Relaxed structures: Mn3Ga

In Mn3Ga, one Ga atom in 8 was replaced by Al or Ge. All runs used one cell of 32 atoms, in which the atoms and the lattice relaxed.

Mn3Ga (P21/m), spin-polarized, relaxed in PBEsol (doubtful):
{"group": "P2_1/m", "cell": {"a": 5.033, "b": 4.143, "c": 5.036, "beta": 117.14}, "sites": [["Ga", "2e", 0.349, 0.25, 0.654], ["Mn", "2e", 0.1443, 0.75, 0.3292], ["Mn", "2e", 0.1625, 0.75, 0.8346], ["Mn", "2e", 0.3264, 0.25, 0.1447]]}

Al substituting for Ga in Mn3Ga (P21/m), 1 in 8, spin-polarized, relaxed in PBEsol (doubtful):
32
Lattice="-2.5073 -4.3554 -4.1432 2.5073 4.3554 -4.1432 7.7833 -4.5063 -4.1432" pbc="T T T"
Ga 5.154 -5.969 -9.322
Mn 6.463 -3.848 -9.322
Mn 3.905 -3.68 -9.322
Al 7.646 -1.613 -9.322
Mn 5.104 -1.46 -9.322
Ga 2.574 -1.425 -9.322
Mn 5.311 -7.477 -7.255
Mn 6.516 -5.25 -7.251
Mn 3.954 -5.102 -7.258
Ga 5.272 -2.973 -7.253
Mn 9.024 -0.895 -7.25
Mn 3.96 -0.795 -7.251
Mn 7.819 -3.121 -7.247
Mn 2.653 -2.958 -7.25
Mn 1.244 -0.799 -7.248
Mn 6.461 -0.747 -7.243
Mn 6.464 -3.829 -5.179
Mn 3.899 -3.679 -5.179
Mn -1.32 -3.637 -5.179
Mn 1.392 -3.632 -5.179
Mn -0.006 -1.472 -5.179
Mn 5.114 -1.47 -5.179
Ga 2.579 -1.425 -5.179
Mn 1.186 0.724 -5.179
Mn 3.904 0.721 -5.179
Mn 2.501 2.889 -5.179
Ga 0.062 -3.005 -3.105
Mn 2.653 -2.958 -3.108
Ga 5.272 -2.973 -3.105
Mn 1.244 -0.799 -3.11
Mn 3.96 -0.795 -3.106
Ga 2.569 1.35 -3.11

Al substituting for Ga in Mn3Ga (P21/m), 1 in 8, spin-polarized, relaxed in r2SCAN:
32
Lattice="-2.7297 -4.7297 -4.3977 2.7297 4.7297 -4.3977 8.4016 -4.8521 -4.3977" pbc="T T T"
Ga 5.613 -6.404 -9.895
Mn 4.181 -4.012 -9.895
Mn 6.974 -3.985 -9.895
Al 8.327 -1.665 -9.895
Ga 2.784 -1.606 -9.895
Mn 5.52 -1.637 -9.895
Mn 5.666 -8.033 -7.691
Mn 7.064 -5.694 -7.692
Mn 4.313 -5.578 -7.709
Ga 5.627 -3.254 -7.694
Mn 8.396 -3.304 -7.701
Mn 2.84 -3.238 -7.696
Mn 9.794 -0.965 -7.699
Mn 4.24 -0.904 -7.7
Mn 1.484 -0.79 -7.697
Mn 7.043 -0.849 -7.683
Mn -1.387 -3.95 -5.497
Mn 4.178 -4.022 -5.497
Mn 6.979 -3.967 -5.497
Mn 1.409 -3.898 -5.497
Mn -0.06 -1.576 -5.497
Ga 2.778 -1.604 -5.497
Mn 5.498 -1.643 -5.497
Mn 1.331 0.785 -5.497
Mn 4.14 0.83 -5.497
Mn 2.663 3.155 -5.497
Ga 5.627 -3.254 -3.3
Ga 0.054 -3.186 -3.296
Mn 2.84 -3.238 -3.298
Mn 4.24 -0.904 -3.295
Mn 1.484 -0.79 -3.297
Ga 2.783 1.544 -3.3

Ge substituting for Ga in Mn3Ga (P21/m), 1 in 8, spin-polarized, relaxed in PBEsol (doubtful):
32
Lattice="-2.4244 -4.4181 -4.146 2.4244 4.4181 -4.146 7.6587 -4.6409 -4.146" pbc="T T T"
Ga 5.07 -6.131 -9.329
Mn 6.361 -3.944 -9.329
Mn 3.846 -3.827 -9.329
Ge 7.499 -1.716 -9.329
Ga 2.457 -1.612 -9.329
Mn 4.995 -1.583 -9.329
Mn 5.292 -7.592 -7.256
Mn 6.425 -5.348 -7.262
Mn 3.914 -5.219 -7.254
Mn 7.716 -3.174 -7.255
Mn 2.677 -3.074 -7.256
Ga 5.197 -3.042 -7.251
Mn 3.811 -0.817 -7.255
Mn 6.338 -0.801 -7.257
Mn 1.305 -0.671 -7.258
Mn 8.849 -0.93 -7.249
Mn 6.361 -3.96 -5.183
Mn 1.316 -3.859 -5.183
Mn 3.849 -3.822 -5.183
Mn -1.194 -3.709 -5.183
Ga 2.45 -1.611 -5.183
Mn 4.98 -1.576 -5.183
Mn -0.063 -1.451 -5.183
Mn 3.733 0.566 -5.183
Mn 1.241 0.709 -5.183
Mn 2.366 2.958 -5.183
Mn 2.677 -3.074 -3.109
Ga 5.197 -3.042 -3.114
Ga 0.167 -2.916 -3.114
Mn 3.811 -0.817 -3.11
Mn 1.305 -0.671 -3.107
Ga 2.591 1.502 -3.105
